Zr3CuAuIn (P4/mmm)

This crystal was modelled from Zr3Au2In (P4/mmm) by making a 1 + 1 superlattice of Au and Cu (110) planes (on the ordered crystal's own axes).

VASP relaxed the cell in r2SCAN, with PBE PAW potentials (Cu, Zr_sv, In_d, Au), a 500 eV cutoff, Gaussian smearing of 0.1 eV. A copy was also relaxed with PBEsol (GPAW), the machine-learned potential PET-MAD-S 1.6 and BEEF-vdW (VASP).

Computing times, on virtual CPUs of a shared Intel Xeon server
Method | k-points | One run
r2SCAN (VASP) | 8×8×3 | not given
r2SCAN (GPAW) | 8×8×3 | 4.7 min on 8 CPUs
PBEsol (GPAW) | 8×8×3 | 2.8 min on 4 CPUs
BEEF-vdW (VASP) | 8×8×3 | not given
PET-MAD-S 1.6 | n/a | under 1 s on 1 CPU
One run is the wall time to compute the 12-atom cell from scratch, at fixed geometry with those k-points, plus any analysis of its bands, orbitals and charges, which differs between methods.

BEEF-vdW is a GGA with nonlocal correlation for dispersion forces, fitted with surface chemistry in mind. The density of states is a broadened average over interpolated bands, and can be 20% or more from the value at the Fermi level itself.

Property | r2SCAN | PBEsol | PET-MAD-S 1.6 | BEEF-vdW
Formation energy (eV/atom) | −0.349 | −0.362 | −0.333 | −0.267
Volume per atom (Å³) | 19.58 | 18.95 | 19.57 | 20.08
Bulk modulus (GPa) | n/a | n/a | 97 | n/a
Density of states within 0.4 eV of E_F (states/eV per atom) | 0.88 | 0.89 | n/a | 0.97

It has no band gap in r2SCAN, and the states at the Fermi level are mainly Zr d.

At 0 K, PET-MAD-S 1.6 finds no imaginary vibration in a supercell of 48 atoms.

The crystal is tetragonal, P4/mmm (No. 123), with a = 4.389 Å, c = 12.199 Å. Its sites are Zr 2f (0, 1/2, 0), 4i (0, 1/2, 0.3155); In 1d (1/2, 1/2, 1/2), 1b (0, 0, 1/2); Cu 2h (1/2, 1/2, 0.1583); Au 2g (0, 0, 0.1596).